Relaxed structures: NbMoRuNi

In NbMoRuNi, a fraction x of the Mo atoms was replaced by W. Every composition used one cell of 12 atoms with 3 of these sites, and the atoms and the lattice relaxed.

NbMoRuNi (P-1), relaxed in r2SCAN:
{"group": "P-1", "cell": {"a": 3.804, "b": 3.835, "c": 3.908, "alpha": 90.06, "beta": 90.0, "gamma": 90.03}, "sites": [["Mo", "1g", 0, 0.5, 0.5], ["Nb", "1a", 0, 0, 0], ["Ni", "1e", 0.5, 0.5, 0], ["Ru", "1f", 0.5, 0, 0.5]]}

NbMoRuNi (P-1), relaxed in PBEsol:
{"group": "P-1", "cell": {"a": 3.786, "b": 3.817, "c": 3.878, "alpha": 90.05, "beta": 90.01, "gamma": 90.02}, "sites": [["Mo", "1g", 0, 0.5, 0.5], ["Nb", "1a", 0, 0, 0], ["Ni", "1e", 0.5, 0.5, 0], ["Ru", "1f", 0.5, 0, 0.5]]}

NbMoRuNi (P-1), relaxed in r2SCAN+rVV10:
{"group": "P-1", "cell": {"a": 3.794, "b": 3.825, "c": 3.896, "alpha": 90.06, "beta": 90.0, "gamma": 90.03}, "sites": [["Mo", "1g", 0, 0.5, 0.5], ["Nb", "1a", 0, 0, 0], ["Ni", "1e", 0.5, 0.5, 0], ["Ru", "1f", 0.5, 0, 0.5]]}

NbMoRuNi (P-1), relaxed in HSE06:
{"group": "P-1", "cell": {"a": 3.787, "b": 3.801, "c": 3.904, "alpha": 90.09, "beta": 90.0, "gamma": 90.02}, "sites": [["Mo", "1g", 0, 0.5, 0.5], ["Nb", "1a", 0, 0, 0], ["Ni", "1e", 0.5, 0.5, 0], ["Ru", "1f", 0.5, 0, 0.5]]}

Nb3Mo2WRu3Ni3 (P-1), relaxed in PBEsol:
{"group": "P-1", "cell": {"a": 5.382, "b": 5.421, "c": 6.637, "alpha": 88.76, "beta": 89.45, "gamma": 60.57}, "sites": [["Mo", "2i", 0.333, 0.3329, 0.6656], ["Nb", "1e", 0.5, 0.5, 0], ["Nb", "2i", 0.1686, 0.1688, 0.3359], ["Ni", "1c", 0, 0.5, 0], ["Ni", "2i", 0.3312, 0.8332, 0.6679], ["Ru", "1d", 0.5, 0, 0], ["Ru", "2i", 0.1675, 0.6681, 0.3326], ["W", "1a", 0, 0, 0]]}

Nb3Mo2WRu3Ni3 (P-1), relaxed in r2SCAN+rVV10:
{"group": "P-1", "cell": {"a": 5.392, "b": 5.439, "c": 6.655, "alpha": 88.63, "beta": 89.43, "gamma": 60.61}, "sites": [["Mo", "2i", 0.3328, 0.3326, 0.6654], ["Nb", "1e", 0.5, 0.5, 0], ["Nb", "2i", 0.1685, 0.1691, 0.3361], ["Ni", "1c", 0, 0.5, 0], ["Ni", "2i", 0.331, 0.8332, 0.6683], ["Ru", "1d", 0.5, 0, 0], ["Ru", "2i", 0.1678, 0.6683, 0.3323], ["W", "1a", 0, 0, 0]]}

Nb3Mo2WRu3Ni3 (P-1), relaxed in HSE06:
{"group": "P-1", "cell": {"a": 5.371, "b": 5.438, "c": 6.646, "alpha": 88.37, "beta": 89.49, "gamma": 60.66}, "sites": [["Mo", "2i", 0.3318, 0.332, 0.6644], ["Nb", "1e", 0.5, 0.5, 0], ["Nb", "2i", 0.1694, 0.1704, 0.3381], ["Ni", "1c", 0, 0.5, 0], ["Ni", "2i", 0.3302, 0.8326, 0.6687], ["Ru", "1d", 0.5, 0, 0], ["Ru", "2i", 0.1687, 0.6689, 0.3317], ["W", "1a", 0, 0, 0]]}

Nb3MoW2Ru3Ni3 (P-1), relaxed in PBEsol:
{"group": "P-1", "cell": {"a": 5.386, "b": 5.424, "c": 6.643, "alpha": 88.69, "beta": 89.33, "gamma": 60.63}, "sites": [["Mo", "1e", 0.5, 0.5, 0], ["Nb", "1a", 0, 0, 0], ["Nb", "2i", 0.3352, 0.3354, 0.6693], ["Ni", "1d", 0.5, 0, 0], ["Ni", "2i", 0.1646, 0.6664, 0.3346], ["Ru", "1c", 0, 0.5, 0], ["Ru", "2i", 0.3343, 0.8348, 0.6658], ["W", "2i", 0.1663, 0.1662, 0.3324]]}

Nb3MoW2Ru3Ni3 (P-1), relaxed in HSE06:
{"group": "P-1", "cell": {"a": 5.376, "b": 5.438, "c": 6.651, "alpha": 88.28, "beta": 89.3, "gamma": 60.75}, "sites": [["Mo", "1e", 0.5, 0.5, 0], ["Nb", "1a", 0, 0, 0], ["Nb", "2i", 0.3369, 0.3381, 0.6719], ["Ni", "1d", 0.5, 0, 0], ["Ni", "2i", 0.1628, 0.6653, 0.3358], ["Ru", "1c", 0, 0.5, 0], ["Ru", "2i", 0.3369, 0.8366, 0.6641], ["W", "2i", 0.1637, 0.1648, 0.3304]]}

NbWRuNi (P-1), relaxed in r2SCAN:
{"group": "P-1", "cell": {"a": 3.796, "b": 3.853, "c": 3.922, "alpha": 89.91, "beta": 89.98, "gamma": 90.0}, "sites": [["Nb", "1a", 0, 0, 0], ["Ni", "1e", 0.5, 0.5, 0], ["Ru", "1f", 0.5, 0, 0.5], ["W", "1g", 0, 0.5, 0.5]]}

NbWRuNi (P-1), relaxed in PBEsol:
{"group": "P-1", "cell": {"a": 3.781, "b": 3.839, "c": 3.892, "alpha": 89.93, "beta": 89.98, "gamma": 89.99}, "sites": [["Nb", "1a", 0, 0, 0], ["Ni", "1e", 0.5, 0.5, 0], ["Ru", "1f", 0.5, 0, 0.5], ["W", "1g", 0, 0.5, 0.5]]}

NbWRuNi (P-1), relaxed in r2SCAN+rVV10:
{"group": "P-1", "cell": {"a": 3.786, "b": 3.845, "c": 3.909, "alpha": 89.91, "beta": 89.98, "gamma": 90.0}, "sites": [["Nb", "1a", 0, 0, 0], ["Ni", "1e", 0.5, 0.5, 0], ["Ru", "1f", 0.5, 0, 0.5], ["W", "1g", 0, 0.5, 0.5]]}

NbWRuNi (P-1), relaxed in HSE06:
{"group": "P-1", "cell": {"a": 3.78, "b": 3.828, "c": 3.919, "alpha": 90.1, "beta": 90.02, "gamma": 90.01}, "sites": [["Nb", "1a", 0, 0, 0], ["Ni", "1e", 0.5, 0.5, 0], ["Ru", "1f", 0.5, 0, 0.5], ["W", "1g", 0, 0.5, 0.5]]}
